Relaxed structures: GeSe

The crystal structure of GeSe was changed from rocksalt to zinc blende, Pnma, NiAs type or wurtzite. The composition was held, and the atoms and the lattice relaxed within each structure's symmetry.

GeSe (F-43m), unstable to distortion according to a learned potential, relaxed in rev-vdW-DF2 (VASP):
{"group": "F-43m", "cell": {"a": 6.307}, "sites": [["Ge", "4a", 0, 0, 0], ["Se", "4d", 0.25, 0.25, 0.75]]}

GeSe (P63mc), unstable to distortion according to a learned potential, relaxed in rev-vdW-DF2 (VASP):
{"group": "P6_3mc", "cell": {"a": 4.754, "c": 5.836}, "sites": [["Ge", "2b", "1/3", "2/3", 0.9642], ["Se", "2b", "1/3", "2/3", 0.4118]]}
